Computed properties of Pb3ZrTi2Se9 (P-3m1)

Pb3ZrTi2Se9 was modelled from Pb3HfTi2O9 (P-3m1; itself made from PbTiO3 by substitution) by replacing Hf by Zr, then replacing O by Se.

VASP relaxed the cell in PBE, with PBE PAW potentials (Ti_sv, Se, Zr_sv, Pb_d), a 520 eV cutoff, Gaussian smearing of 0.1 eV. A copy was also relaxed with the machine-learned potential MACE-MPA-0.

Computing times, on virtual CPUs of a shared server
Method | k-points | One run
PBE (VASP) | 5×5×4 | 3 min on 4 CPUs
MACE-MPA-0 | n/a | under 1 s on 1 CPU
One run is the wall time to compute the 15-atom cell from scratch, at fixed geometry with those k-points, plus any analysis of its bands, orbitals and charges, which differs between methods.

A machine-learned potential finds that this structure, once disturbed, distorts and gains at least 134 meV per atom. The density of states is a broadened average over interpolated bands, and can be 20% or more from the value at the Fermi level itself.

Property | Method and value
Formation energy (eV/atom) | PBE gives −0.673, MACE-MPA-0 gives −0.689
Volume per atom (Å³) | PBE gives 27.58, MACE-MPA-0 gives 27.09
Density of states within 0.4 eV of E_F (states/eV per atom) | PBE gives 0.34

It has no band gap in PBE, and the states at the Fermi level are mainly Se p and Ti d.

At 0 K, MACE-MPA-0 finds it unstable, with imaginary vibration at the zone centre (down to 87i cm⁻¹).

The crystal is trigonal (P-3m1). Its primitive cell in extended XYZ format, in Å:
15
Lattice="3.6089 0 6.2509 -7.2179 0 0 0 -9.1704 0" pbc="T T T"
Se 0 -1.639 2.065
Se -1.821 -1.639 5.218
Se -1.804 -4.585 3.125
Se -3.609 -7.531 4.186
Se -1.788 -7.531 1.033
Se 1.821 -1.639 5.218
Se -3.609 -4.585 0
Se 1.804 -4.585 3.125
Se -5.43 -7.531 1.033
Ti 0 -2.828 4.167
Ti -3.609 -6.342 2.084
Zr 0 0 0
Pb -3.609 -2.488 2.084
Pb 0 -6.682 4.167
Pb 0 -4.585 0